Tetragonal MnCo2Al from first principles

MnCo2Al was modelled from MnFe2Al (Fm-3m) by replacing Fe by Co.

We optimised the atoms and lattice with plane-wave PBEsol in VASP, keeping the symmetry.

Computing times, on virtual CPUs of a shared Intel Xeon server
Method | k-points | One run
PBEsol (VASP) | 10×10×7 | 3.1 min on 2 CPUs
One run is the wall time to compute the 8-atom cell from scratch, at fixed geometry with those k-points, plus any analysis of its bands, orbitals and charges, which differs between methods.

The formation energy's elemental references include antiferromagnetic fcc Mn. The density of states is a broadened average over interpolated bands, and can be 20% or more from the value at the Fermi level itself. Bulk MnCo2Al was computed with one antiparallel order, which can lower its symmetry. At its relaxed geometry under PBEsol, the parallel order ends about 50 meV per magnetic atom higher, and no other order was tried.

Property | PBEsol
Formation energy (eV/atom) | −0.290
Volume per atom (Å³) | 11.10
Density of states within 0.4 eV of E_F (states/eV per atom) | 0.83

It has no band gap in PBEsol, and the states at the Fermi level are mainly Co d and Mn d. r2SCAN in the program VASP has no result, as it relaxes the crystal to another structure. The machine-learned potential PET-OMat-S has no result, as it relaxes the crystal to another structure.

A sample of this composition has been made, with a cell that fits Fm-3m (quoted by Zarkevich et al., 2020).

The crystal is tetragonal (I4/mmm). Its 8-atom cell in JSON:
{"lattice_angstrom": [[0.0, -2.6398, 2.6398], [0.0, -2.6398, -2.6398], [6.3704, 0.0, 0.0]], "species": ["Al", "Al", "Mn", "Mn", "Co", "Co", "Co", "Co"], "fractional": [[0.0, 0.0, 0.0], [0.5, 0.5, 0.5], [0.0, 0.0, 0.5], [0.5, 0.5, 0.0], [0.0, 0.5, 0.25], [0.0, 0.5, 0.75], [0.5, 0.0, 0.75], [0.5, 0.0, 0.25]]}